Relaxed structures: Hf3TiC2S2

In Hf3TiC2S2, every S atom was replaced by O, Se or Te. Each began in the structure of Hf3TiC2S2, and the atoms and the lattice relaxed within its symmetry.

Hf3TiC2O2 (P-3m1), relaxed in PBEsol (Quantum ESPRESSO):
{"group": "P-3m1", "cell": {"a": 3.14, "c": 21.711}, "sites": [["C", "1a", 0, 0, 0], ["C", "1b", 0, 0, 0.5], ["C", "2c", 0, 0, 0.2435], ["Hf", "2d", "1/3", "2/3", 0.1856], ["Hf", "2d", "1/3", "2/3", 0.5575], ["Hf", "2d", "1/3", "2/3", 0.699], ["O", "2d", "1/3", "2/3", 0.3719], ["O", "2d", "1/3", "2/3", 0.8814], ["Ti", "2d", "1/3", "2/3", 0.0502]]}

Hf3TiC2Se2 (P-3m1), relaxed in PBEsol (Quantum ESPRESSO):
{"group": "P-3m1", "cell": {"a": 3.359, "c": 24.322}, "sites": [["C", "1a", 0, 0, 0], ["C", "1b", 0, 0, 0.5], ["C", "2c", 0, 0, 0.2437], ["Hf", "2d", "1/3", "2/3", 0.1944], ["Hf", "2d", "1/3", "2/3", 0.5491], ["Hf", "2d", "1/3", "2/3", 0.7071], ["Se", "2d", "1/3", "2/3", 0.3719], ["Se", "2d", "1/3", "2/3", 0.8842], ["Ti", "2d", "1/3", "2/3", 0.0429]]}

Hf3TiC2Te2 (P-3m1), relaxed in PBEsol (Quantum ESPRESSO):
{"group": "P-3m1", "cell": {"a": 3.443, "c": 25.728}, "sites": [["C", "1a", 0, 0, 0], ["C", "1b", 0, 0, 0.5], ["C", "2c", 0, 0, 0.2443], ["Hf", "2d", "1/3", "2/3", 0.1992], ["Hf", "2d", "1/3", "2/3", 0.5451], ["Hf", "2d", "1/3", "2/3", 0.7105], ["Te", "2d", "1/3", "2/3", 0.3722], ["Te", "2d", "1/3", "2/3", 0.8839], ["Ti", "2d", "1/3", "2/3", 0.0392]]}

Hf3TiC2Se2 (P-3m1), held on the lattice of Hf3TiC2S2, relaxed in r2SCAN (VASP):
{"group": "P-3m1", "cell": {"a": 3.337, "c": 23.618}, "sites": [["C", "1a", 0, 0, 0], ["C", "1b", 0, 0, 0.5], ["C", "2c", 0, 0, 0.2438], ["Hf", "2d", "1/3", "2/3", 0.1941], ["Hf", "2d", "1/3", "2/3", 0.5494], ["Hf", "2d", "1/3", "2/3", 0.7067], ["Se", "2d", "1/3", "2/3", 0.372], ["Se", "2d", "1/3", "2/3", 0.884], ["Ti", "2d", "1/3", "2/3", 0.0433]]}

Hf3TiC2Se2 (P-3m1), held on the lattice of Hf3TiC2S2, relaxed in PBEsol (Quantum ESPRESSO):
{"group": "P-3m1", "cell": {"a": 3.306, "c": 23.505}, "sites": [["C", "1a", 0, 0, 0], ["C", "1b", 0, 0, 0.5], ["C", "2c", 0, 0, 0.2432], ["Hf", "2d", "1/3", "2/3", 0.1932], ["Hf", "2d", "1/3", "2/3", 0.5498], ["Hf", "2d", "1/3", "2/3", 0.7068], ["Se", "2d", "1/3", "2/3", 0.3717], ["Se", "2d", "1/3", "2/3", 0.8851], ["Ti", "2d", "1/3", "2/3", 0.0433]]}
